Relaxed structures: Ga5As2Sb3

One point defect at a time was put into Ga5As2Sb3: Ga vacancy (site 2 of 5); As-on-Sb antisite (site 1 of 3). The perfect cell has 30 atoms. Its lattice was held, and the atoms relaxed.

Ga5As2Sb3 (Cm), relaxed in r2SCAN (VASP):
{"group": "Cm", "cell": {"a": 7.295, "b": 4.212, "c": 17.367, "beta": 98.05}, "sites": [["As", "2a", 0.2501, 0.5, 0.2482], ["As", "2a", 0.4511, 0.5, 0.8525], ["Ga", "2a", 0.1033, 0.5, 0.8088], ["Ga", "2a", 0.1991, 0, 0.5995], ["Ga", "2a", 0.2969, 0.5, 0.391], ["Ga", "2a", 0.4024, 0, 0.2045], ["Ga", "2a", 0.498, 0.5, 0.9953], ["Sb", "2a", 0.0508, 0.5, 0.6543], ["Sb", "2a", 0.1485, 0, 0.4459], ["Sb", "2a", 0.3497, 0, 0.0501]]}

Ga5As2Sb3 (started in Cm), relaxed in PBEsol (VASP) (doubtful: it relaxed to a cell whose proportions differ from the given one's by over 8%):
{"group": "R3m", "cell": {"a": 4.201, "c": 51.449}, "sites": [["As", "3a", 0, 0, 0.0492], ["As", "3a", 0, 0, 0.2507], ["Ga", "3a", 0, 0, 0.0016], ["Ga", "3a", 0, 0, 0.2031], ["Ga", "3a", 0, 0, 0.3969], ["Ga", "3a", 0, 0, 0.5984], ["Ga", "3a", 0, 0, 0.8002], ["Sb", "3a", 0, 0, 0.4484], ["Sb", "3a", 0, 0, 0.6499], ["Sb", "3a", 0, 0, 0.8513]]}

A neutral Ga vacancy (site 2 of 5) in Ga5As2Sb3 (Cm), 30-atom cell, relaxed in r2SCAN (VASP):
29
Lattice="6.3177 -3.6475 0 -6.3177 -3.6475 0 -2.1059 1.2158 -17.1964" pbc="T T T"
Ga 0 -2.526 -17.194
Ga -8.342 -2.385 -17.194
Sb -2.106 -1.216 -16.293
Sb 2.106 -1.216 -16.293
Sb 0.001 -4.864 -15.912
Ga -4.215 -4.861 -13.604
Ga -2.11 -1.215 -13.604
As -2.09 -3.657 -13.061
As 2.087 -3.656 -13.062
As -6.32 -3.627 -13.062
Ga 2.101 -3.65 -10.644
Ga -6.318 -3.642 -10.644
Ga -2.108 -3.646 -10.643
Sb -2.098 -6.072 -9.588
Sb -4.223 -2.425 -9.578
Sb -0.002 -2.442 -9.588
Ga -4.205 -2.436 -6.916
Ga 0.006 -2.433 -6.931
Ga 4.215 -2.436 -6.931
Sb -0.002 -4.863 -5.945
Sb -2.096 -1.215 -5.942
Sb 2.111 -1.225 -5.942
Ga -0.005 -4.861 -3.251
Ga -2.103 -1.212 -3.249
Ga 2.104 -1.22 -3.249
As 2.105 -3.668 -2.482
As -6.301 -3.636 -2.482
As -2.125 -3.637 -2.483
Ga -2.188 -3.6 0.001

A neutral Ga vacancy (site 2 of 5) in Ga5As2Sb3 (Cm), 30-atom cell, relaxed in PBEsol (VASP) (doubtful: it relaxed to a cell whose proportions differ from the given one's by over 8%):
29
Lattice="6.3012 -3.638 0 -6.3012 -3.638 0 -2.1004 1.2127 -17.1498" pbc="T T T"
Ga -1.981 -5.995 -17.117
Ga 0.001 -2.563 -17.117
Ga -4.318 -2.357 -17.116
Sb -2.099 -1.213 -16.247
Sb 2.102 -1.214 -16.247
Sb 0.002 -4.852 -15.701
Ga -2.098 -1.214 -13.565
Ga 2.103 -1.214 -13.565
As -2.039 -3.673 -13.078
As 2.046 -3.674 -13.08
As -6.297 -3.572 -13.08
Ga -6.299 -3.623 -10.649
Ga -2.098 -3.639 -10.648
Ga 2.088 -3.647 -10.649
Sb -2.098 -6.06 -9.585
Sb -4.206 -2.422 -9.566
Sb -0.002 -2.429 -9.585
Ga -4.198 -2.427 -6.902
Ga -0.001 -2.42 -6.931
Ga 4.195 -2.427 -6.931
Sb -0.011 -4.844 -5.932
Sb -2.092 -1.207 -5.922
Sb 2.099 -1.223 -5.922
Ga -0.008 -4.846 -3.236
Ga -2.094 -1.208 -3.228
Ga 2.1 -1.221 -3.228
As 2.1 -3.666 -2.456
As -6.277 -3.623 -2.456
As -2.124 -3.624 -2.456

A neutral As-on-Sb antisite (site 1 of 3) in Ga5As2Sb3 (Cm), 30-atom cell, relaxed in r2SCAN (VASP):
30
Lattice="6.3177 -3.6475 0 -6.3177 -3.6475 0 -2.1059 1.2158 -17.1964" pbc="T T T"
As 0.001 -4.864 -16.334
Sb -2.105 -1.215 -16.342
Sb 2.106 -1.217 -16.342
Ga -0.001 -4.863 -13.808
Ga -2.11 -1.213 -13.697
Ga 2.101 -1.213 -13.697
As -2.098 -3.652 -12.971
As 2.092 -3.653 -12.969
As -6.32 -3.633 -12.969
Ga -2.096 -3.653 -10.505
Ga 2.093 -3.659 -10.504
Ga -6.314 -3.631 -10.504
Sb 0 -2.423 -9.551
Sb 4.204 -2.436 -9.551
Sb -4.204 -2.436 -9.534
Ga -4.206 -2.435 -6.873
Ga 0.003 -2.43 -6.897
Ga 4.211 -2.435 -6.897
Sb -0.005 -4.861 -5.937
Sb -2.096 -1.213 -5.928
Sb 2.108 -1.226 -5.928
Ga -0.004 -4.861 -3.261
Ga -2.102 -1.213 -3.254
Ga 2.105 -1.221 -3.254
As 2.105 -3.668 -2.493
As -6.301 -3.637 -2.493
As -2.123 -3.638 -2.493
Ga 2.106 -3.769 -0.021
Ga -6.212 -3.587 -0.021
Ga -2.209 -3.588 -0.021

A neutral As-on-Sb antisite (site 1 of 3) in Ga5As2Sb3 (Cm), 30-atom cell, relaxed in PBEsol (VASP) (doubtful: it relaxed to a cell whose proportions differ from the given one's by over 8%):
30
Lattice="6.3012 -3.638 0 -6.3012 -3.638 0 -2.1004 1.2127 -17.1498" pbc="T T T"
As 0 -4.851 -16.287
Sb -2.1 -1.212 -16.299
Sb 2.1 -1.213 -16.299
Ga 0 -4.851 -13.768
Ga -2.1 -1.212 -13.66
Ga 2.1 -1.213 -13.66
As -6.3 -3.625 -12.94
As -2.09 -3.644 -12.94
As 2.089 -3.646 -12.94
Ga 2.087 -3.65 -10.479
Ga -6.298 -3.62 -10.479
Ga -2.089 -3.644 -10.479
Sb -4.191 -2.431 -9.503
Sb 0 -2.415 -9.522
Sb 4.192 -2.431 -9.522
Ga -4.197 -2.427 -6.852
Ga 0 -2.422 -6.879
Ga 4.198 -2.427 -6.879
Sb -0.008 -4.846 -5.917
Sb -2.092 -1.208 -5.907
Sb 2.101 -1.222 -5.907
Ga -0.006 -4.847 -3.248
Ga -2.096 -1.21 -3.242
Ga 2.1 -1.218 -3.242
As 2.099 -3.657 -2.49
As -6.285 -3.627 -2.49
As -2.117 -3.628 -2.489
Ga 2.1 -3.759 -0.023
Ga -6.197 -3.577 -0.023
Ga -2.205 -3.578 -0.021
